Relaxed structures: SnSSe

In a sheet of SnSSe, every Sn atom was replaced by Ge or Hf. Each began in the structure of SnSSe, and the atoms and the in-plane lattice relaxed within its symmetry.

A sheet of GeSSe, held on the lattice of SnSSe, relaxed in PBE (VASP):
3
Lattice="3.7842 0 0 -1.8921 3.2772 0 0 0 16.0738" pbc="T T F"
S 1.892 1.092 6.646
Ge 0 0 7.966
Se 0 2.185 9.424
